Relaxed structures: InGa2N3

In InGa2N3, every N atom was replaced by P, As or Sb. Each began in the structure of InGa2N3, and the atoms and the lattice relaxed within its symmetry.

InGa2P3 (P3m1), relaxed in PBEsol (VASP):
{"group": "P3m1", "cell": {"a": 3.934, "c": 19.535}, "sites": [["Ga", "1a", 0, 0, 0.0003], ["Ga", "1c", "2/3", "1/3", 0.1603], ["Ga", "1c", "2/3", "1/3", 0.5], ["Ga", "1c", "2/3", "1/3", 0.8401], ["In", "1a", 0, 0, 0.3314], ["In", "1a", 0, 0, 0.6712], ["P", "1a", 0, 0, 0.1216], ["P", "1a", 0, 0, 0.4615], ["P", "1a", 0, 0, 0.8012], ["P", "1c", "2/3", "1/3", 0.2806], ["P", "1c", "2/3", "1/3", 0.6205], ["P", "1c", "2/3", "1/3", 0.9614]]}

InGa2Sb3 (P3m1), relaxed in PBEsol (VASP):
{"group": "P3m1", "cell": {"a": 4.406, "c": 21.834}, "sites": [["Ga", "1a", 0, 0, 0.9996], ["Ga", "1c", "2/3", "1/3", 0.1605], ["Ga", "1c", "2/3", "1/3", 0.4999], ["Ga", "1c", "2/3", "1/3", 0.8391], ["In", "1a", 0, 0, 0.3319], ["In", "1a", 0, 0, 0.6712], ["Sb", "1a", 0, 0, 0.1218], ["Sb", "1a", 0, 0, 0.461], ["Sb", "1a", 0, 0, 0.8002], ["Sb", "1c", "2/3", "1/3", 0.2822], ["Sb", "1c", "2/3", "1/3", 0.6214], ["Sb", "1c", "2/3", "1/3", 0.9611]]}
